Crystal record: CrGe2S3 (Immm)

This crystal was built from SnGe2Te3 (Immm; itself made from GeTe by substitution) by replacing Sn by Pb, then replacing Te by Se, then replacing Pb by Cr, then replacing Se by S.

The geometry is from r2SCAN (VASP, 500 eV cutoff) under symmetry constraints. Values from PBEsol (VASP) and the machine-learned potential PET-OMat-S follow a separate relaxation.

Computing times, on virtual CPUs of a shared Intel Xeon server
Method | k-points | One run
r2SCAN (VASP) | 10×10×10 | not given
r2SCAN (GPAW) | 10×10×10 | 11 min on 8 CPUs
PBEsol (VASP) | 10×10×10 | not given
SCAN (VASP) | 10×10×10 | not given
PET-OMat-S | n/a | under 1 s on 1 CPU
One run is the wall time to compute the 6-atom cell from scratch, at fixed geometry with those k-points, plus any analysis of its bands, orbitals and charges, which differs between methods.

A machine-learned potential finds that this structure, once disturbed, distorts and gains at least 8 meV per atom. The formation energy's elemental references include the S8 molecule. The density of states is a broadened average over interpolated bands, and can be 20% or more from the value at the Fermi level itself. Bulk CrGe2S3 was computed with parallel spins. At its relaxed geometry under PBEsol, one antiparallel start ends about 130 meV per magnetic atom higher, and no other order was tried.

data_CrGe2S3
_symmetry_space_group_name_H-M 'Immm'
_symmetry_Int_Tables_number 71
_cell_length_a 3.727
_cell_length_b 5.298
_cell_length_c 11.204
_cell_angle_alpha 90
_cell_angle_beta 90
_cell_angle_gamma 90
loop_
_atom_site_label
_atom_site_fract_x
_atom_site_fract_y
_atom_site_fract_z
Ge1 0 0 0.3347
Cr1 0 0 0
S1 0 0.5 0
S2 0.5 0 0.1543

Property | Method and value
Formation energy (eV/atom) | r2SCAN gives −0.357, PBEsol gives −0.289, PET-OMat-S gives −0.254
Spin moment per atom (μB) | r2SCAN gives 0.67, PBEsol gives 0.67
Volume per atom (Å³) | r2SCAN gives 18.44, PBEsol gives 17.71, PET-OMat-S gives 18.70
Density of states within 0.4 eV of E_F (states/eV per atom) | r2SCAN gives 0.25, PBEsol gives 0.28

It has no band gap in r2SCAN, and the states at the Fermi level are mainly Cr d.

At 0 K, PET-OMat-S finds it unstable, with imaginary vibration at the zone centre (down to 105i cm⁻¹).